Relaxed structures: Cd2As2O7

In Cd2As2O7, every Cd atom was replaced by Mg or Zn. Each began in the structure of Cd2As2O7, and the atoms and the lattice relaxed within its symmetry.

Mg2As2O7 (C2/m), relaxed in PBE (GPAW):
{"group": "C2/m", "cell": {"a": 6.641, "b": 8.685, "c": 4.845, "beta": 103.37}, "sites": [["As", "4i", 0.236, 0, 0.8992], ["Mg", "4h", 0, 0.3106, 0.5], ["O", "2a", 0, 0, 0], ["O", "4i", 0.0946, 0.5, 0.7736], ["O", "8j", 0.2342, 0.1649, 0.7067]]}

Zn2As2O7 (C2/m), held on the lattice of Cd2As2O7, relaxed in PBE (GPAW):
{"group": "C2/m", "cell": {"a": 7.11, "b": 9.21, "c": 4.952, "beta": 102.19}, "sites": [["As", "4i", 0.226, 0, 0.9009], ["O", "2a", 0, 0, 0], ["O", "4i", 0.1087, 0.5, 0.7811], ["O", "8j", 0.2307, 0.157, 0.7078], ["Zn", "4h", 0, 0.3148, 0.5]]}
